Relaxed structures: SnS2

In SnS2, one Sn atom in 9 was replaced by Ga or Sb. All runs used one cell of 27 atoms, in which the atoms and the lattice relaxed.

Ga substituting for Sn in SnS2 (P-3m1), 1 in 9, relaxed in PBE+D3(BJ) (VASP):
{"group": "R-3m", "cell": {"a": 10.999, "c": 16.741}, "sites": [["Ga", "3a", 0, 0, 0], ["S", "18h", 0.1075, 0.215, 0.9142], ["S", "18h", 0.1097, 0.5549, 0.912], ["S", "18h", 0.1105, 0.2211, 0.5793], ["Sn", "6c", 0, 0, 0.3317], ["Sn", "18f", 0, 0.3302, 0]]}

Sb substituting for Sn in SnS2 (P-3m1), 1 in 9, spin-polarized, relaxed in PBE+D3(BJ) (VASP):
{"group": "R-3m", "cell": {"a": 11.017, "c": 17.364}, "sites": [["S", "18h", 0.1071, 0.5535, 0.58], ["S", "18h", 0.1111, 0.2222, 0.5816], ["S", "18h", 0.1111, 0.5556, 0.9149], ["Sb", "3a", 0, 0, 0], ["Sn", "6c", 0, 0, 0.3334], ["Sn", "18f", 0, 0.3338, 0]]}
